Relaxed structures: Cs2NaBiCl6

One point defect at a time was put into Cs2NaBiCl6: Cl vacancy; Cs vacancy; Bi interstitial. The perfect cell has 30 atoms. Its lattice was held, and the atoms relaxed.

Cs2NaBiCl6 (Fm-3m), relaxed in r2SCAN:
{"group": "Fm-3m", "cell": {"a": 10.879}, "sites": [["Bi", "4b", 0, 0, 0.5], ["Cl", "24e", 0, 0, 0.2516], ["Cs", "8c", 0.25, 0.25, 0.25], ["Na", "4a", 0, 0, 0]]}

Cs2NaBiCl6 (Fm-3m), relaxed in PBEsol:
{"group": "Fm-3m", "cell": {"a": 10.808}, "sites": [["Bi", "4b", 0, 0, 0.5], ["Cl", "24e", 0, 0, 0.2515], ["Cs", "8c", 0.25, 0.25, 0.25], ["Na", "4a", 0, 0, 0]]}

Cs2NaBiCl6 (Fm-3m), relaxed in r2SCAN+D4:
{"group": "Fm-3m", "cell": {"a": 10.829}, "sites": [["Bi", "4b", 0, 0, 0.5], ["Cl", "24e", 0, 0, 0.2509], ["Cs", "8c", 0.25, 0.25, 0.25], ["Na", "4a", 0, 0, 0]]}

A neutral Cl vacancy in Cs2NaBiCl6 (Fm-3m), 30-atom cell, spin-polarized, relaxed in r2SCAN:
{"group": "Fmm2", "cell": {"a": 10.879, "b": 32.638, "c": 10.879}, "sites": [["Bi", "4a", 0, 0, 0.1317], ["Bi", "8c", 0, 0.1661, 0.675], ["Cl", "4a", 0, 0, 0.4159], ["Cl", "8c", 0, 0.0824, 0.7009], ["Cl", "8c", 0, 0.0832, 0.1397], ["Cl", "8c", 0, 0.1624, 0.4223], ["Cl", "8c", 0, 0.1729, 0.9184], ["Cl", "8c", 0, 0.2485, 0.6655], ["Cl", "8d", 0.2492, 0, 0.1588], ["Cl", "16e", 0.2482, 0.1664, 0.6718], ["Cs", "8b", 0.25, 0.25, 0.4205], ["Cs", "16e", 0.2311, 0.0822, 0.413], ["Na", "4a", 0, 0, 0.6543], ["Na", "8c", 0, 0.1663, 0.1694]]}

A neutral Cl vacancy in Cs2NaBiCl6 (Fm-3m), 30-atom cell, spin-polarized, relaxed in PBEsol:
{"group": "Fmm2", "cell": {"a": 10.808, "b": 32.424, "c": 10.808}, "sites": [["Bi", "4a", 0, 0, 0.1305], ["Bi", "8c", 0, 0.1656, 0.6765], ["Cl", "4a", 0, 0, 0.4125], ["Cl", "8c", 0, 0.082, 0.7116], ["Cl", "8c", 0, 0.0831, 0.1336], ["Cl", "8c", 0, 0.1591, 0.424], ["Cl", "8c", 0, 0.1758, 0.9193], ["Cl", "8c", 0, 0.2479, 0.66], ["Cl", "8d", 0.2491, 0, 0.1547], ["Cl", "16e", 0.2483, 0.1662, 0.6745], ["Cs", "8b", 0.25, 0.25, 0.4212], ["Cs", "16e", 0.2317, 0.0813, 0.4111], ["Na", "4a", 0, 0, 0.6538], ["Na", "8c", 0, 0.1663, 0.1705]]}

A neutral Cl vacancy in Cs2NaBiCl6 (Fm-3m), 30-atom cell, spin-polarized, relaxed in r2SCAN+D4:
{"group": "Fmm2", "cell": {"a": 10.829, "b": 32.487, "c": 10.829}, "sites": [["Bi", "4a", 0, 0, 0.1303], ["Bi", "8c", 0, 0.1661, 0.675], ["Cl", "4a", 0, 0, 0.4154], ["Cl", "8c", 0, 0.0822, 0.702], ["Cl", "8c", 0, 0.0834, 0.139], ["Cl", "8c", 0, 0.1625, 0.4216], ["Cl", "8c", 0, 0.173, 0.9191], ["Cl", "8c", 0, 0.2487, 0.6658], ["Cl", "8d", 0.2497, 0, 0.1593], ["Cl", "16e", 0.2489, 0.1664, 0.6715], ["Cs", "8b", 0.25, 0.25, 0.4203], ["Cs", "16e", 0.2314, 0.0822, 0.4131], ["Na", "4a", 0, 0, 0.6546], ["Na", "8c", 0, 0.1664, 0.1695]]}

A neutral Cs vacancy in Cs2NaBiCl6 (Fm-3m), 30-atom cell, spin-polarized, relaxed in r2SCAN:
{"group": "I-4m2", "cell": {"a": 7.693, "c": 32.638}, "sites": [["Bi", "2a", 0, 0, 0], ["Bi", "4e", 0, 0, 0.3333], ["Cl", "4e", 0, 0, 0.0827], ["Cl", "4e", 0, 0, 0.2529], ["Cl", "4e", 0, 0, 0.4161], ["Cl", "8g", 0.2478, 0.2478, 0], ["Cl", "16j", 0.2382, 0.2518, 0.3376], ["Cs", "2c", 0, 0.5, 0.25], ["Cs", "4f", 0, 0.5, 0.0823], ["Cs", "4f", 0, 0.5, 0.5849], ["Na", "2b", 0, 0, 0.5], ["Na", "4e", 0, 0, 0.169]]}

A neutral Cs vacancy in Cs2NaBiCl6 (Fm-3m), 30-atom cell, spin-polarized, relaxed in PBEsol:
{"group": "I-4m2", "cell": {"a": 7.642, "c": 32.424}, "sites": [["Bi", "2a", 0, 0, 0], ["Bi", "4e", 0, 0, 0.3341], ["Cl", "4e", 0, 0, 0.0825], ["Cl", "4e", 0, 0, 0.2532], ["Cl", "4e", 0, 0, 0.4167], ["Cl", "8g", 0.2474, 0.2474, 0], ["Cl", "16j", 0.2375, 0.2535, 0.339], ["Cs", "2c", 0, 0.5, 0.25], ["Cs", "4f", 0, 0.5, 0.0824], ["Cs", "4f", 0, 0.5, 0.5856], ["Na", "2b", 0, 0, 0.5], ["Na", "4e", 0, 0, 0.1695]]}

A neutral Cs vacancy in Cs2NaBiCl6 (Fm-3m), 30-atom cell, spin-polarized, relaxed in r2SCAN+D4:
{"group": "I-4m2", "cell": {"a": 7.657, "c": 32.487}, "sites": [["Bi", "2a", 0, 0, 0], ["Bi", "4e", 0, 0, 0.3332], ["Cl", "4e", 0, 0, 0.0829], ["Cl", "4e", 0, 0, 0.2525], ["Cl", "4e", 0, 0, 0.4162], ["Cl", "8g", 0.2486, 0.2486, 0], ["Cl", "16j", 0.239, 0.2524, 0.3375], ["Cs", "2c", 0, 0.5, 0.25], ["Cs", "4f", 0, 0.5, 0.0822], ["Cs", "4f", 0, 0.5, 0.5848], ["Na", "2b", 0, 0, 0.5], ["Na", "4e", 0, 0, 0.1689]]}

A neutral Bi interstitial in Cs2NaBiCl6 (Fm-3m), 30-atom cell, spin-polarized, relaxed in r2SCAN:
{"group": "Immm", "cell": {"a": 7.693, "b": 7.693, "c": 32.638}, "sites": [["Bi", "2c", 0, 0, 0.5], ["Bi", "2d", 0, 0.5, 0], ["Bi", "4j", 0, 0.5, 0.3306], ["Cl", "4j", 0, 0.5, 0.0835], ["Cl", "4j", 0, 0.5, 0.2488], ["Cl", "4j", 0, 0.5, 0.413], ["Cl", "8n", 0.2323, 0.214, 0], ["Cl", "16o", 0.2448, 0.2422, 0.1723], ["Cs", "4i", 0, 0, 0.0843], ["Cs", "4i", 0, 0, 0.2491], ["Cs", "4i", 0, 0, 0.3888], ["Na", "2b", 0, 0.5, 0.5], ["Na", "4j", 0, 0.5, 0.1661]]}

A neutral Bi interstitial in Cs2NaBiCl6 (Fm-3m), 30-atom cell, spin-polarized, relaxed in PBEsol:
{"group": "Immm", "cell": {"a": 7.642, "b": 7.642, "c": 32.424}, "sites": [["Bi", "2c", 0, 0, 0.5], ["Bi", "2d", 0, 0.5, 0], ["Bi", "4i", 0, 0, 0.1694], ["Cl", "4i", 0, 0, 0.0869], ["Cl", "4i", 0, 0, 0.2513], ["Cl", "4i", 0, 0, 0.4167], ["Cl", "8n", 0.2313, 0.2835, 0.5], ["Cl", "16o", 0.2451, 0.2572, 0.3276], ["Cs", "4j", 0, 0.5, 0.1114], ["Cs", "4j", 0, 0.5, 0.2515], ["Cs", "4j", 0, 0.5, 0.416], ["Na", "2a", 0, 0, 0], ["Na", "4i", 0, 0, 0.3341]]}

A neutral Bi interstitial in Cs2NaBiCl6 (Fm-3m), 30-atom cell, spin-polarized, relaxed in r2SCAN+D4:
{"group": "Immm", "cell": {"a": 7.657, "b": 7.657, "c": 32.487}, "sites": [["Bi", "2c", 0, 0, 0.5], ["Bi", "2d", 0, 0.5, 0], ["Bi", "4i", 0, 0, 0.1693], ["Cl", "4i", 0, 0, 0.0866], ["Cl", "4i", 0, 0, 0.2513], ["Cl", "4i", 0, 0, 0.4163], ["Cl", "8n", 0.2317, 0.2869, 0.5], ["Cl", "16o", 0.2437, 0.2576, 0.3276], ["Cs", "4j", 0, 0.5, 0.1112], ["Cs", "4j", 0, 0.5, 0.2506], ["Cs", "4j", 0, 0.5, 0.4154], ["Na", "2a", 0, 0, 0], ["Na", "4i", 0, 0, 0.3339]]}
